Relaxed structures from a DFT study of interstitial Ti in Y2O3 (Ia-3)

They can include metastable forms and reference structures, such as a clean host or a free molecule. Learned potentials proposed many of the starting structures, and made any amorphous part.

A periodic cell (O48TiY32, charge +4), relaxed in r2SCAN:
81
Lattice="0 0 -10.6087 0 10.6087 0 10.6087 0 0" pbc="T T T"
Y 7.968 2.274 -10.551
Y 10.523 5.316 -10.605
Y 7.933 7.589 -10.602
Y 2.661 8.262 -10.555
Y 10.584 10.521 -10.578
Y 5.301 10.574 -10.593
Y 5.314 5.289 -10.545
Y 2.622 2.909 -10.342
O 6.793 3.892 -9.555
O 1.44 6.656 -9.616
O 9.124 9.208 -9.586
O 3.795 1.321 -9.482
O 0.956 3.818 -9.275
O 9.596 1.439 -9.24
O 6.31 6.75 -9.231
O 4.258 9.093 -9.212
O 6.684 1.009 -9.115
O 3.916 4.213 -9.098
O 9.21 6.307 -9.143
O 1.375 9.532 -9.103
Y 5.34 2.608 -8.286
Y 10.582 7.929 -8.304
Y 2.276 5.342 -7.993
Y 8.287 10.582 -7.963
Y 7.588 5.293 -7.948
Y 2.993 10.529 -7.929
Y 10.536 2.659 -7.633
Y 5.295 7.942 -7.609
O 1.355 1.053 -6.814
O 9.194 4.257 -6.799
O 3.889 6.342 -6.811
O 6.667 9.566 -6.773
O 6.278 3.824 -6.676
O 1.013 6.778 -6.701
O 9.568 9.122 -6.685
O 4.312 1.441 -6.648
O 9.085 1.374 -6.359
O 1.474 3.945 -6.44
O 6.752 6.667 -6.326
O 3.827 9.219 -6.299
Y 2.654 2.364 -5.586
Y 7.905 2.992 -5.365
Y 2.608 7.612 -5.354
Y 10.558 10.58 -5.375
Y 10.578 5.297 -5.318
Y 5.29 5.352 -5.338
Y 7.945 8.287 -5.312
Y 5.356 10.558 -5.31
O 9.097 6.681 -4.275
O 1.447 9.255 -4.328
O 6.795 1.355 -4.232
O 3.454 3.839 -4.015
O 9.458 3.792 -3.965
O 1.28 1.826 -3.857
O 4.215 6.794 -3.933
O 6.343 9.083 -3.911
O 6.621 4.312 -3.841
O 1.322 6.414 -3.812
O 9.221 9.597 -3.844
O 3.833 1.278 -3.484
Y 10.533 7.97 -3.011
Y 5.557 2.651 -2.924
Ti 2.625 2.635 -2.666
Y 8.263 5.338 -2.678
Y 2.366 10.314 -2.666
Y 2.909 5.559 -2.633
Y 7.612 10.538 -2.628
Y 10.316 2.62 -2.379
Y 5.345 7.905 -2.295
O 1.43 3.993 -1.831
O 9.253 0.956 -1.464
O 3.991 3.468 -1.454
O 6.656 6.281 -1.461
O 3.948 9.46 -1.492
O 9.536 6.793 -1.395
O 1.056 9.082 -1.372
O 1.817 1.431 -1.3
O 6.41 1.472 -1.34
O 9.082 3.913 -1.072
O 3.823 6.627 -0.975
O 6.781 9.193 -1.03

A periodic cell (O48TiY32, charge +3, atomic moments summing to 1 μB), relaxed in r2SCAN:
81
Lattice="0 0 -10.6087 0 10.6087 0 10.6087 0 0" pbc="T T T"
Y 7.956 2.286 -10.594
Y 2.652 2.952 -10.593
Y 5.36 5.288 -10.601
Y 10.552 5.288 -10.588
Y 7.956 7.618 -10.593
Y 2.653 8.342 -10.593
Y 5.318 10.601 -10.582
Y 10.593 10.602 -10.603
O 3.829 1.382 -9.553
O 6.805 3.913 -9.553
O 1.464 6.705 -9.617
O 9.129 9.211 -9.545
O 9.574 1.484 -9.211
O 1.053 3.798 -9.191
O 6.346 6.786 -9.217
O 4.275 9.108 -9.206
O 6.688 1.042 -9.091
O 3.94 4.272 -9.148
O 9.239 6.349 -9.071
O 1.382 9.572 -9.097
Y 5.314 2.66 -8.275
Y 0.009 7.972 -8.286
Y 2.295 5.322 -8.176
Y 3.008 0.022 -7.986
Y 7.61 5.281 -7.99
Y 8.306 10.593 -7.965
Y 10.596 2.602 -7.623
Y 5.353 7.976 -7.626
O 1.38 1.039 -6.768
O 9.213 4.198 -6.843
O 6.69 9.544 -6.814
O 4.267 1.487 -6.673
O 6.366 3.828 -6.625
O 3.868 6.057 -6.61
O 1.197 6.755 -6.627
O 9.602 9.092 -6.645
O 6.841 6.703 -6.355
O 3.87 9.243 -6.396
O 9.11 1.348 -6.342
O 1.564 4.014 -6.258
Y 10.332 5.357 -5.379
Y 5.35 0.026 -5.312
Y 10.563 0.025 -5.265
Y 2.65 2.18 -5.288
Y 7.956 2.922 -5.288
Ti 2.654 5.306 -5.285
Y 2.65 7.912 -5.287
Y 7.957 8.347 -5.291
Y 5.583 5.354 -5.2
O 3.733 4.008 -4.311
O 6.803 1.347 -4.237
O 9.069 6.704 -4.22
O 1.434 9.245 -4.18
O 9.547 3.829 -3.954
O 1.434 6.065 -3.967
O 4.104 6.747 -3.959
O 1.035 1.485 -3.903
O 6.312 9.089 -3.934
O 3.922 1.038 -3.81
O 9.222 9.543 -3.765
O 6.698 4.196 -3.736
Y 5.316 2.602 -2.956
Y 10.562 7.973 -2.953
Y 2.295 0.023 -2.59
Y 8.301 5.278 -2.59
Y 7.606 10.595 -2.613
Y 3.009 5.319 -2.402
Y 10.596 2.659 -2.303
Y 5.293 7.974 -2.292
O 9.224 1.041 -1.486
O 6.673 6.351 -1.509
O 3.921 9.574 -1.48
O 6.336 1.484 -1.366
O 4.252 3.796 -1.384
O 1.364 4.269 -1.43
O 9.565 6.785 -1.361
O 1.03 9.107 -1.37
O 1.473 1.383 -1.023
O 9.107 3.912 -1.025
O 3.841 6.706 -0.965
O 6.782 9.21 -1.035

A periodic cell (O48TiY32, charge -1, atomic moments summing to 1.1 μB), relaxed in r2SCAN:
81
Lattice="0 0 -10.6087 0 10.6087 0 10.6087 0 0" pbc="T T T"
Y 5.316 0.023 -10.575
Y 2.686 8.292 -10.566
Y 7.966 2.299 -10.548
Y 2.653 2.983 -10.473
O 6.793 3.926 -9.568
O 1.511 6.659 -9.567
O 9.147 9.224 -9.585
O 3.814 1.382 -9.506
O 6.359 6.782 -9.251
O 9.604 1.47 -9.231
O 1.02 3.819 -9.201
O 3.939 4.317 -9.195
O 4.299 9.115 -9.213
O 6.702 1.051 -9.079
O 9.251 6.335 -9.129
O 1.398 9.553 -9.118
Y 0.032 7.934 -8.291
Y 5.258 2.696 -8.227
Y 7.627 5.301 -7.959
Y 2.362 5.266 -7.875
Y 3.033 10.568 -7.94
Y 8.306 10.591 -7.948
Y 10.59 2.664 -7.601
Y 5.332 7.946 -7.609
O 1.401 1.061 -6.837
O 9.23 4.276 -6.786
O 3.936 6.407 -6.797
O 6.701 9.538 -6.766
O 4.364 1.334 -6.681
O 6.43 3.786 -6.698
O 1.057 6.792 -6.662
O 9.596 9.128 -6.69
O 9.124 1.378 -6.356
O 6.801 6.649 -6.356
O 3.823 9.196 -6.393
O 1.393 3.929 -6.33
Y 2.765 2.388 -5.524
Y 5.227 5.203 -5.372
Y 0.026 0.036 -5.307
Y 7.96 2.981 -5.323
Y 0.018 5.309 -5.283
Y 2.721 7.657 -5.251
Y 7.976 8.286 -5.321
Y 5.244 10.506 -5.197
O 9.121 6.686 -4.252
O 1.379 9.196 -4.338
O 6.833 1.34 -4.227
O 3.761 3.876 -4.101
O 1.168 1.514 -3.91
O 9.528 3.805 -3.927
O 4.312 6.69 -3.936
O 6.46 9.069 -3.9
O 3.915 1.197 -3.769
O 6.697 4.259 -3.846
O 1.375 6.387 -3.776
O 9.249 9.599 -3.82
Y 5.461 2.645 -2.964
Y 10.582 7.967 -3.008
Y 2.41 10.385 -2.752
Ti 2.654 2.622 -2.664
Y 8.28 5.326 -2.668
Y 2.994 5.425 -2.635
Y 7.645 10.572 -2.63
Y 5.263 8.009 -2.357
Y 10.49 2.632 -2.329
O 9.239 1.005 -1.456
O 1.408 4.145 -1.511
O 6.683 6.348 -1.516
O 4.171 3.762 -1.407
O 9.569 6.785 -1.379
O 1.075 9.071 -1.387
O 3.945 9.58 -1.374
O 6.411 1.497 -1.339
O 1.56 1.388 -1.156
O 9.095 3.929 -1.038
O 3.837 6.71 -1.026
O 6.795 9.233 -1.025
Y 0.024 5.3 -0.001
Y 5.32 5.298 -0.031
Y 7.956 7.609 -0.011
Y 0.056 10.601 -0.017

A periodic cell (O48TiY32, charge -1, atomic moments summing to 2.2 μB), relaxed in r2SCAN:
81
Lattice="0 0 -10.6087 0 10.6087 0 10.6087 0 0" pbc="T T T"
Y 5.318 0.021 -10.574
Y 2.682 8.288 -10.567
Y 7.964 2.298 -10.55
Y 2.644 2.979 -10.468
O 6.789 3.923 -9.57
O 1.509 6.659 -9.565
O 9.145 9.224 -9.583
O 3.814 1.381 -9.507
O 6.357 6.779 -9.254
O 9.602 1.472 -9.23
O 1.02 3.823 -9.198
O 3.936 4.318 -9.196
O 4.295 9.113 -9.212
O 6.701 1.052 -9.079
O 9.251 6.335 -9.13
O 1.397 9.551 -9.118
Y 0.031 7.936 -8.289
Y 5.258 2.697 -8.229
Y 7.627 5.298 -7.962
Y 2.362 5.266 -7.876
Y 3.03 10.569 -7.941
Y 8.309 10.594 -7.947
Y 10.591 2.664 -7.603
Y 5.333 7.946 -7.61
O 1.402 1.063 -6.835
O 9.232 4.277 -6.786
O 3.937 6.406 -6.798
O 6.702 9.54 -6.767
O 4.365 1.337 -6.684
O 6.432 3.783 -6.699
O 1.058 6.792 -6.662
O 9.597 9.133 -6.687
O 9.125 1.382 -6.355
O 6.803 6.648 -6.358
O 3.825 9.199 -6.39
O 1.397 3.93 -6.327
Y 2.77 2.39 -5.528
Y 5.232 5.203 -5.374
Y 0.028 0.044 -5.298
Y 7.964 2.983 -5.321
Y 0.017 5.31 -5.285
Y 7.977 8.287 -5.321
Y 2.724 7.661 -5.247
Y 5.25 10.512 -5.204
O 9.123 6.688 -4.251
O 1.382 9.204 -4.343
O 6.835 1.341 -4.228
O 3.77 3.87 -4.107
O 1.171 1.533 -3.902
O 9.531 3.807 -3.923
O 4.317 6.684 -3.94
O 6.454 9.069 -3.902
O 3.919 1.191 -3.775
O 6.701 4.26 -3.846
O 1.378 6.387 -3.78
O 9.249 9.599 -3.816
Y 5.464 2.647 -2.97
Y 10.587 7.969 -3.008
Ti 2.651 2.618 -2.662
Y 8.283 5.327 -2.666
Y 2.422 10.384 -2.746
Y 2.991 5.423 -2.643
Y 7.64 10.569 -2.63
Y 5.257 8.006 -2.359
Y 10.484 2.629 -2.319
O 9.232 1.004 -1.456
O 1.405 4.142 -1.51
O 6.681 6.347 -1.518
O 4.163 3.743 -1.412
O 9.571 6.787 -1.38
O 1.076 9.072 -1.386
O 3.947 9.579 -1.369
O 6.408 1.496 -1.341
O 1.546 1.388 -1.145
O 9.094 3.93 -1.036
O 3.834 6.703 -1.028
O 6.793 9.229 -1.026
Y 0.024 5.302 -0.001
Y 5.319 5.293 -0.034
Y 7.956 7.608 -0.012
Y 0.054 10.603 -0.017

A periodic cell (O48TiY32, charge -2, atomic moments summing to 3.1 μB), relaxed in r2SCAN:
81
Lattice="0 0 -10.6087 0 10.6087 0 10.6087 0 0" pbc="T T T"
Y 5.318 5.244 -10.601
Y -0.001 5.333 -10.596
Y 2.688 8.278 -10.606
Y 0.156 0.108 -10.492
Y 2.57 2.889 -10.471
Y 7.929 7.672 -10.527
Y 5.442 10.51 -10.506
O 4.013 1.356 -9.657
O 1.516 6.679 -9.577
O 9.296 9.217 -9.628
O 6.867 3.88 -9.454
O 9.424 1.526 -9.196
O 0.987 3.963 -9.202
O 6.298 6.703 -9.216
O 4.228 9.099 -9.222
O 3.91 4.271 -9.12
O 9.235 6.394 -9.089
O 1.441 9.458 -9.098
O 6.763 1.169 -9.036
Y 5.202 2.646 -8.287
Y 0.062 7.949 -8.304
Y 2.938 0.103 -8.062
Y 2.32 5.309 -7.956
Y 8.244 10.373 -8.039
Ti 8.013 2.632 -7.923
Y 7.637 5.422 -7.927
Y 0.293 2.477 -7.719
Y 5.342 8.026 -7.636
O 9.215 4.173 -6.803
O 3.959 6.317 -6.784
O 4.266 1.488 -6.662
O 6.467 3.772 -6.679
O 1.07 6.768 -6.669
O 9.565 9.048 -6.669
O 6.702 9.562 -6.671
O 1.444 0.884 -6.603
O 9.118 1.372 -6.429
O 1.543 3.883 -6.333
O 6.795 6.693 -6.293
O 3.841 9.209 -6.311
Y 2.664 2.257 -5.267
Y 0.015 5.251 -5.339
Y 5.317 5.277 -5.301
Y 2.688 7.597 -5.304
Y 7.964 8.284 -5.259
Y 5.302 10.59 -5.301
Y 10.585 10.588 -5.288
Y 8.001 2.961 -5.159
O 9.151 6.657 -4.263
O 1.494 9.193 -4.253
O 6.824 1.349 -4.208
O 3.841 3.891 -4.242
O 1.025 1.47 -3.912
O 9.613 3.827 -3.893
O 4.289 6.749 -3.913
O 6.356 9.094 -3.901
O 3.944 1.023 -3.791
O 6.697 4.247 -3.763
O 1.401 6.3 -3.803
O 9.247 9.521 -3.782
Y 0.04 7.94 -2.965
Y 5.303 2.609 -2.947
Y 3.017 5.25 -2.611
Y 8.323 5.341 -2.627
Y 2.343 10.569 -2.643
Y 7.654 10.57 -2.633
Y 0.057 2.653 -2.305
Y 5.327 7.927 -2.3
O 9.289 1.062 -1.503
O 1.385 4.261 -1.454
O 6.7 6.327 -1.461
O 3.988 9.53 -1.476
O 6.383 1.426 -1.375
O 4.304 3.771 -1.365
O 9.564 6.824 -1.367
O 1.106 9.117 -1.366
O 1.563 1.383 -1.156
O 9.125 3.95 -1.066
O 6.851 9.187 -1.114
O 3.845 6.637 -1.032
Y 7.98 2.313 -0.126

A periodic cell (O48TiY32, charge -2, atomic moments summing to 3 μB), relaxed in r2SCAN:
81
Lattice="0 0 -10.6087 0 10.6087 0 10.6087 0 0" pbc="T T T"
Y 10.534 5.377 -10.555
Ti 10.305 2.566 -10.389
O 3.801 1.345 -9.578
O 6.581 3.992 -9.57
O 9.043 9.208 -9.584
O 1.484 6.652 -9.543
O 1.07 3.71 -9.276
O 6.313 6.796 -9.291
O 6.692 1.092 -9.208
O 3.878 4.253 -9.167
O 4.249 9.089 -9.249
O 9.196 6.453 -9.105
O 1.395 9.449 -9.144
O 10.149 1.11 -9.041
Y 5.261 2.655 -8.313
Y 10.591 7.949 -8.263
Y 7.673 5.207 -8.057
Y 2.936 0.009 -7.966
Y 8.325 0.076 -8.031
Y 2.317 5.294 -7.981
Y 5.332 7.965 -7.655
Y 10.531 2.726 -7.535
O 3.914 6.383 -6.872
O 6.691 9.619 -6.845
O 1.398 1.024 -6.736
O 4.243 1.506 -6.699
O 6.33 3.814 -6.747
O 9.214 4.357 -6.674
O 1.044 6.801 -6.676
O 9.541 9.128 -6.7
O 1.503 3.945 -6.42
O 6.817 6.712 -6.414
O 3.817 9.248 -6.373
O 9.084 1.401 -6.345
Y 5.313 5.34 -5.393
Y 5.291 0.043 -5.332
Y 2.6 2.347 -5.261
Y 7.914 3.04 -5.344
Y 2.649 7.638 -5.339
Y 7.944 8.304 -5.336
Y 10.599 10.596 -5.343
Y 0.041 5.274 -5.236
O 3.902 3.945 -4.367
O 6.795 1.405 -4.278
O 9.1 6.697 -4.262
O 1.481 9.225 -4.291
O 9.458 3.817 -3.953
O 6.673 4.354 -3.955
O 4.246 6.808 -3.999
O 6.341 9.149 -3.958
O 1.006 1.365 -3.944
O 3.897 1.048 -3.824
O 1.376 6.435 -3.817
O 9.219 9.591 -3.791
Y 5.347 2.735 -3.039
Y 10.573 7.936 -3.027
Y 2.909 5.224 -2.761
Y 2.299 10.593 -2.674
Y 7.602 0.034 -2.643
Y 8.222 5.257 -2.639
Y 0.135 2.784 -2.542
Y 5.261 7.967 -2.378
O 6.638 6.435 -1.558
O 6.155 1.351 -1.486
O 4.19 3.808 -1.462
O 3.902 9.545 -1.501
O 1.366 4.287 -1.376
O 9.509 6.821 -1.378
O 1.095 9.024 -1.431
O 9.175 1.146 -1.298
O 9.249 3.909 -1.123
O 3.76 6.668 -1.14
O 6.787 9.235 -1.082
O 1.408 1.393 -1.035
Y 7.588 2.584 -0.238
Y 5.267 5.316 -0.119
Y 10.57 10.368 -0.082
Y 2.719 2.977 -0.044
Y 7.891 7.624 -0.02
Y 2.669 8.232 -0.015
Y 5.292 10.568 -0.01

A periodic cell (O48TiY32, charge -2, atomic moments summing to 2 μB), relaxed in r2SCAN:
81
Lattice="0 0 -10.6087 0 10.6087 0 10.6087 0 0" pbc="T T T"
Y 5.322 5.246 -10.606
Y 10.607 5.335 -10.595
Y 2.688 8.28 -10.605
Y 0.145 0.103 -10.497
Y 2.574 2.895 -10.468
Y 7.929 7.673 -10.529
Y 5.449 10.508 -10.498
O 4.008 1.352 -9.663
O 1.517 6.679 -9.575
O 9.291 9.215 -9.62
O 6.86 3.883 -9.457
O 9.425 1.522 -9.194
O 0.981 3.961 -9.205
O 6.303 6.706 -9.217
O 4.225 9.1 -9.218
O 3.913 4.288 -9.136
O 9.237 6.396 -9.087
O 1.438 9.469 -9.099
O 6.758 1.178 -9.03
Y 5.186 2.652 -8.287
Y 0.067 7.949 -8.302
Y 2.945 0.106 -8.056
Y 2.321 5.299 -7.953
Y 8.252 10.376 -8.031
Ti 8.009 2.633 -7.925
Y 7.638 5.419 -7.93
Y 0.295 2.487 -7.71
Y 5.341 8.023 -7.637
O 9.218 4.168 -6.805
O 3.96 6.315 -6.784
O 4.282 1.474 -6.657
O 6.465 3.769 -6.681
O 1.071 6.767 -6.668
O 9.567 9.046 -6.667
O 6.705 9.554 -6.673
O 1.44 0.881 -6.606
O 9.113 1.371 -6.434
O 1.533 3.888 -6.317
O 6.798 6.69 -6.295
O 3.841 9.208 -6.314
Y 2.671 2.256 -5.277
Y 0.013 5.255 -5.337
Y 5.319 5.274 -5.303
Y 2.688 7.596 -5.306
Y 7.964 8.281 -5.258
Y 5.305 10.584 -5.298
Y 10.585 10.587 -5.286
Y 8 2.96 -5.161
O 9.151 6.657 -4.261
O 1.495 9.194 -4.251
O 6.824 1.347 -4.21
O 3.842 3.89 -4.244
O 1.028 1.47 -3.913
O 9.612 3.825 -3.893
O 4.289 6.748 -3.916
O 6.357 9.092 -3.901
O 3.944 1.02 -3.792
O 6.698 4.244 -3.764
O 1.4 6.302 -3.803
O 9.248 9.521 -3.781
Y 0.041 7.941 -2.965
Y 5.302 2.606 -2.948
Y 3.017 5.25 -2.615
Y 8.322 5.341 -2.628
Y 2.344 10.571 -2.64
Y 7.654 10.571 -2.634
Y 0.059 2.655 -2.305
Y 5.325 7.928 -2.301
O 9.289 1.064 -1.502
O 1.387 4.262 -1.452
O 6.7 6.33 -1.464
O 3.987 9.529 -1.475
O 6.385 1.428 -1.374
O 4.302 3.771 -1.366
O 9.563 6.825 -1.367
O 1.103 9.118 -1.366
O 1.559 1.383 -1.147
O 9.126 3.95 -1.067
O 6.851 9.187 -1.118
O 3.844 6.638 -1.035
Y 7.978 2.316 -0.122

A periodic cell (O48TiY32, charge -4, atomic moments summing to 2 μB), relaxed in r2SCAN:
81
Lattice="0 0 -10.6087 0 10.6087 0 10.6087 0 0" pbc="T T T"
Y 10.603 0.027 -10.577
Y 2.627 2.97 -10.603
Y 5.408 10.464 -10.565
Y 7.841 7.673 -10.36
O 3.811 1.328 -9.56
O 6.802 3.869 -9.48
O 1.514 6.688 -9.478
O 9.211 9.231 -9.548
O 9.543 1.506 -9.224
O 1.046 3.827 -9.23
O 6.262 6.61 -9.192
O 4.158 9.058 -9.238
O 6.667 1.083 -9.114
O 3.929 4.214 -9.123
O 9.229 6.36 -9.058
O 1.374 9.559 -9.105
Y 5.288 2.632 -8.277
Y 0.014 7.968 -8.276
Y 2.324 5.279 -7.953
Y 2.963 10.595 -7.963
Y 8.24 10.566 -8.014
Y 7.6 5.232 -7.942
Y 5.34 7.993 -7.7
Y 10.587 2.633 -7.625
O 1.341 1.038 -6.767
O 9.222 4.223 -6.783
O 3.933 6.352 -6.811
O 4.216 1.483 -6.67
O 6.326 3.801 -6.664
O 1.033 6.791 -6.696
O 9.557 9.118 -6.664
O 6.649 9.607 -6.721
O 9.08 1.352 -6.424
O 6.815 6.684 -6.425
O 3.794 9.225 -6.381
O 1.474 3.924 -6.345
Y 2.641 7.607 -5.357
Y 7.918 8.262 -5.376
Y 2.649 2.328 -5.279
Y 10.542 5.332 -5.302
Y 5.338 5.352 -5.271
Y 5.255 10.595 -5.26
Y 10.493 0.033 -5.187
Y 8.002 2.924 -5.238
O 6.635 1.432 -4.354
O 3.813 3.959 -4.254
O 1.531 9.229 -4.234
O 9.119 6.696 -4.138
O 1.407 6.265 -3.96
O 1.1 1.492 -3.907
O 9.613 3.87 -3.922
O 6.676 4.247 -3.905
O 4.18 6.829 -3.941
O 6.406 9.185 -3.903
O 3.907 1.061 -3.779
O 9.212 9.372 -3.689
Y 5.336 2.715 -2.945
Y 0.211 7.847 -2.91
Y 7.672 0.195 -2.759
Y 2.324 0.024 -2.622
Y 8.192 5.129 -2.553
Y 2.908 5.341 -2.593
Ti 7.968 7.918 -2.637
Y 10.532 2.592 -2.333
Y 5.219 7.927 -2.346
O 1.357 4.186 -1.52
O 6.734 6.491 -1.453
O 3.925 9.544 -1.479
O 9.218 1.024 -1.382
O 6.27 1.392 -1.366
O 4.147 3.781 -1.383
O 9.403 6.875 -1.362
O 1.033 9.222 -1.36
O 6.931 9.19 -1.211
O 1.482 1.377 -1.031
O 3.9 6.633 -1.007
O 9.241 3.91 -0.937
Y 7.889 2.351 -0.066
Y 5.397 5.19 -0.096
Y 0.051 5.411 -0.097
Y 2.595 8.227 -0.064

A periodic cell (O48TiY32, charge -3, atomic moments summing to 0.3 μB), relaxed in r2SCAN:
81
Lattice="0 0 -10.6087 0 10.6087 0 10.6087 0 0" pbc="T T T"
Y 5.28 0.03 -10.596
Y 7.964 2.314 -10.556
Y 2.674 2.977 -10.498
O 9.125 9.24 -9.568
O 3.804 1.38 -9.483
O 6.809 3.919 -9.54
O 1.53 6.669 -9.49
O 9.572 1.494 -9.217
O 1.046 3.822 -9.215
O 3.954 4.308 -9.176
O 6.385 6.777 -9.235
O 4.294 9.098 -9.227
O 6.69 1.045 -9.081
O 9.266 6.351 -9.134
O 1.384 9.544 -9.133
Y 0.031 7.939 -8.284
Y 5.266 2.69 -8.224
Y 7.639 5.303 -7.956
Y 3.026 10.53 -7.963
Y 2.362 5.269 -7.881
Y 8.296 10.595 -7.942
Y 10.594 2.666 -7.616
Y 5.329 7.934 -7.617
O 1.398 1.048 -6.853
O 9.226 4.258 -6.805
O 3.943 6.391 -6.788
O 6.705 9.524 -6.771
O 4.36 1.317 -6.71
O 6.432 3.779 -6.687
O 1.049 6.792 -6.676
O 9.588 9.131 -6.678
O 9.123 1.378 -6.354
O 3.83 9.182 -6.398
O 1.396 3.911 -6.342
O 6.812 6.642 -6.343
Y 2.774 2.36 -5.536
Y 0.029 0.037 -5.27
Y 7.955 2.972 -5.307
Y 5.199 5.175 -5.329
Y 0.006 5.309 -5.317
Y 7.993 8.281 -5.296
Y 2.732 7.638 -5.235
Y 5.248 10.51 -5.208
O 1.391 9.186 -4.366
O 9.139 6.679 -4.252
O 6.841 1.324 -4.233
O 3.714 3.882 -4.11
O 3.912 1.177 -3.865
O 1.168 1.528 -3.91
O 9.531 3.809 -3.94
O 1.39 6.306 -3.908
O 4.34 6.687 -3.916
O 6.461 9.07 -3.9
O 6.688 4.242 -3.831
O 9.266 9.586 -3.794
Y 5.394 2.62 -2.951
Y 0.083 7.9 -2.965
Y 8.277 5.325 -2.67
Y 2.424 10.429 -2.737
Ti 2.668 2.627 -2.648
Y 7.654 10.566 -2.627
Y 2.939 5.503 -2.545
Y 10.5 2.631 -2.316
Y 5.257 8.005 -2.342
O 1.409 4.115 -1.538
O 6.7 6.346 -1.517
O 9.214 1.019 -1.446
O 4.18 3.838 -1.401
O 9.515 6.807 -1.39
O 0.989 9.198 -1.39
O 3.93 9.58 -1.382
O 6.42 1.495 -1.337
O 1.496 1.418 -1.101
O 9.088 3.951 -1.042
O 6.785 9.239 -1.02
O 3.963 6.737 -0.942
Y 0.104 5.356 -0.081
Y 2.607 8.246 -0.056
Y 0.051 0.03 -0.013
Y 5.344 5.285 -0.036
Y 7.957 7.617 -0.009

A periodic cell (O48TiY32, charge -3, atomic moments summing to 2.5 μB), relaxed in r2SCAN:
81
Lattice="0 0 -10.6087 0 10.6087 0 10.6087 0 0" pbc="T T T"
Y 0.06 0.02 -10.593
Y 5.309 0.009 -10.594
Y 7.959 2.301 -10.547
Y 2.663 2.965 -10.502
O 9.142 9.227 -9.557
O 3.807 1.377 -9.509
O 6.807 3.916 -9.53
O 1.538 6.659 -9.48
O 9.583 1.488 -9.212
O 1.053 3.821 -9.233
O 3.959 4.304 -9.195
O 6.384 6.771 -9.237
O 4.288 9.096 -9.23
O 6.685 1.045 -9.086
O 9.273 6.335 -9.137
O 1.392 9.527 -9.119
Y 0.024 7.93 -8.271
Y 5.265 2.695 -8.207
Y 3.01 10.553 -7.964
Y 2.376 5.258 -7.885
Y 7.651 5.286 -7.944
Y 8.294 10.584 -7.946
Y 10.601 2.666 -7.625
Y 5.329 7.935 -7.624
O 1.386 1.058 -6.827
O 9.243 4.259 -6.788
O 3.948 6.392 -6.785
O 6.685 9.524 -6.774
O 4.345 1.317 -6.703
O 6.45 3.756 -6.667
O 1.075 6.81 -6.674
O 9.577 9.139 -6.664
O 9.105 1.386 -6.42
O 3.81 9.185 -6.419
O 1.404 3.928 -6.344
O 6.801 6.632 -6.344
Y 2.771 2.383 -5.539
Y 5.227 5.177 -5.352
Y 0.017 5.333 -5.316
Y 7.987 8.273 -5.303
Y 10.55 0.103 -5.197
Y 8.026 2.936 -5.239
Y 2.726 7.661 -5.236
Y 5.224 10.495 -5.211
O 6.711 1.347 -4.287
O 9.136 6.684 -4.256
O 1.379 9.224 -4.343
O 3.703 3.883 -4.096
O 1.21 1.57 -3.905
O 9.586 3.913 -3.921
O 1.41 6.345 -3.899
O 4.335 6.686 -3.914
O 6.457 9.091 -3.91
O 3.9 1.179 -3.817
O 6.698 4.242 -3.826
O 9.248 9.496 -3.771
Y 5.425 2.643 -2.968
Y 0.065 7.897 -2.96
Y 7.688 0.038 -2.698
Ti 2.651 2.624 -2.653
Y 8.292 5.323 -2.663
Y 2.419 10.406 -2.743
Y 2.945 5.513 -2.545
Y 10.395 2.544 -2.366
Y 5.287 8.021 -2.346
O 1.405 4.076 -1.603
O 6.702 6.363 -1.517
O 6.391 1.51 -1.355
O 4.175 3.82 -1.406
O 9.512 6.799 -1.384
O 1.026 9.182 -1.391
O 3.934 9.583 -1.382
O 9.194 0.967 -1.342
O 1.491 1.402 -1.127
O 9.106 3.915 -1.053
O 3.964 6.73 -0.971
O 6.807 9.254 -1.033
Y 0.119 5.354 -0.101
Y 5.359 5.282 -0.04
Y 7.961 7.624 -0.004
Y 2.616 8.232 -0.042
